Trigonal HfNb4VN6 from first principles

This crystal was derived from TiNb4VN6 (P3m1; itself made from NbN by substitution) by replacing Ti by Hf.

How was it computed?
The geometry is from PBEsol (VASP, 520 eV cutoff) under symmetry constraints. Values from the machine-learned potential MACE-MPA-0 follow a separate relaxation.

Computing times, on virtual CPUs of a shared server
Method | k-points | One run
PBEsol (VASP) | 13×13×2 | 2.7 min on 4 CPUs
r2SCAN (VASP) | 13×13×2 | 6.8 min on 4 CPUs
MACE-MPA-0 | n/a | under 1 s on 1 CPU
One run is the wall time to compute the 12-atom cell from scratch, at fixed geometry with those k-points, plus any analysis of its bands, orbitals and charges, which differs between methods.

A machine-learned potential finds that this structure, once disturbed, distorts and gains at least 43 meV per atom. The density of states is a broadened average over interpolated bands, and can be 20% or more from the value at the Fermi level itself.

Where are the atoms?
The crystal is trigonal (P3m1). Its primitive cell in extended XYZ format, in Å:
12
Lattice="3.0781 0 0 -1.539 2.6657 0 0 0 15.0609" pbc="T T T"
N 0 0 0.108
N 0 1.777 2.634
N 1.539 0.889 4.842
N 0 0 7.432
N 0 1.777 10.02
N 1.539 0.889 12.625
Hf 1.539 0.889 8.726
V 0 0 3.724
Nb 1.539 0.889 1.373
Nb 0 1.777 6.131
Nb 0 0 11.327
Nb 0 1.777 13.893

What does the calculation predict?
Property | PBEsol | MACE-MPA-0
Formation energy (eV/atom) | −1.323 | −1.092
Volume per atom (Å³) | 10.30 | 10.77
Density of states within 0.4 eV of E_F (states/eV per atom) | 0.52 | n/a

It has no band gap in PBEsol, and the states at the Fermi level are mainly Nb d and V d.

What is known of its stability?
At 0 K, MACE-MPA-0 finds a vibration that is very soft or unstable.